Relaxed structures: CuGaO2

Sheets with different numbers of (0001) layers were taken from layered CuGaO2, stacked as in the bulk. Indices refer to the conventional cell of the ordered crystal (R3m). Each sheet stands free in vacuum, and its atoms and in-plane lattice relaxed.

CuGaO2 (R3m), relaxed in rev-vdW-DF2 (VASP):
{"group": "R3m", "cell": {"a": 3.104, "c": 33.919}, "sites": [["Cu", "3a", 0, 0, 0.1082], ["Cu", "3a", 0, 0, 0.4949], ["Ga", "3a", 0, 0, 0.2454], ["Ga", "3a", 0, 0, 0.6921], ["O", "3a", 0, 0, 0.0064], ["O", "3a", 0, 0, 0.1918], ["O", "3a", 0, 0, 0.5984], ["O", "3a", 0, 0, 0.7459]]}

A sheet of CuGaO2 (R3m), 1 layer, relaxed in rev-vdW-DF2 (VASP):
8
Lattice="3.0935 0 0 -1.5467 2.679 0 0 0 21.7702" pbc="T T F"
O -0.419 2.028 6.484
Ga 1.128 1.135 7.15
O 1.128 1.135 8.97
Cu -0.419 2.028 10.003
Cu 1.128 1.135 11.816
O 2.675 0.242 12.812
Ga 2.675 0.242 14.636
O 1.128 1.135 15.301

A sheet of CuGaO2 (R3m), 2 layers, relaxed in rev-vdW-DF2 (VASP):
16
Lattice="3.0984 0 0 -1.5492 2.6833 0 0 0 33.078" pbc="T T F"
O -0.419 2.031 6.467
Ga 1.13 1.137 7.129
O 1.13 1.137 8.949
Cu -0.419 2.031 9.977
Cu 1.13 1.137 11.79
O 2.679 0.242 12.778
Ga 2.679 0.242 14.604
O 1.13 1.137 15.253
O 2.679 0.242 17.823
Ga -0.419 2.031 18.491
O -0.419 2.031 20.309
Cu 2.679 0.242 21.341
Cu -0.419 2.031 23.154
O 1.13 1.137 24.144
Ga 1.13 1.137 25.969
O -0.419 2.031 26.63
